Computed properties of InBi2S4 (Pbam)

The starting structure is a calculated one from the Alexandria database (agm005851574).

Method
We optimised the atoms and lattice with plane-wave PBEsol in VASP, keeping the symmetry. We then ran the hybrid HSE06 (VASP) on the result. For comparison we relaxed it with the machine-learned potential MACE-MPA-0 and r2SCAN (VASP).

Computing times, on virtual CPUs of a shared Intel Xeon server
Method | k-points | One run
PBEsol (VASP) | 5×3×9 | 3.5 min on 2 CPUs
OFR2 (VASP) | 5×3×9 | 4.4 min on 2 CPUs
r2SCAN (VASP) | 5×3×9 | 2.8 min on 6 CPUs
HSE06 (VASP) | 6×4×10 | 2.4 h on 16 CPUs
MACE-MPA-0 | n/a | under 1 s on 1 CPU
One run is the wall time to compute the 14-atom cell from scratch, at fixed geometry with those k-points, plus any analysis of its bands, orbitals and charges, which differs between methods. HSE06 (VASP) takes its exact exchange from every second k-point along each axis.

A machine-learned potential finds that this structure, once disturbed, distorts and gains at least 36 meV per atom. The formation energy's elemental references include the S8 molecule. HSE06 tends to make a metal's bands too wide and its moments too large, so a GGA is often nearer to measurement. The density of states is a broadened average over interpolated bands, and can be 20% or more from the value at the Fermi level itself.

Properties
Method | Formation energy (eV/atom) | Volume per atom (Å³) | Bulk modulus (GPa) | Density of states within 0.4 eV of E_F (states/eV per atom)
PBEsol | −0.362 | 23.55 | n/a | 0.39
HSE06 | n/a | n/a | n/a | 0.33
MACE-MPA-0 | −0.341 | 26.84 | 11 | n/a
r2SCAN | −0.411 | 24.78 | n/a | 0.36

It has no band gap in PBEsol, and the states at the Fermi level are mainly Bi p and S p. It has none in HSE06 either.

Stability
At 0 K, MACE-MPA-0 finds it unstable, with imaginary vibration in a supercell of 28 atoms (down to 41i cm⁻¹).

Structure
The crystal is orthorhombic, Pbam (No. 55), with a = 7.182 Å, b = 11.922 Å, c = 3.850 Å. Its sites are S 4g (0.242, 0.0454, 0), 4h (0.371, 0.2927, 1/2); In 2b (0, 0, 1/2); Bi 4g (0.097, 0.3365, 0).